Relaxed structures: FeSi

The crystal structure of FeSi was changed from P213 to CsCl type, zinc blende or rocksalt. The composition was held, and the atoms and the lattice relaxed within each structure's symmetry.

FeSi (Fm-3m), spin-polarized, not the ground state, unstable to distortion according to a learned potential, relaxed in PBEsol (Quantum ESPRESSO):
{"group": "Fm-3m", "cell": {"a": 4.645}, "sites": [["Fe", "4a", 0, 0, 0], ["Si", "4b", 0, 0, 0.5]]}
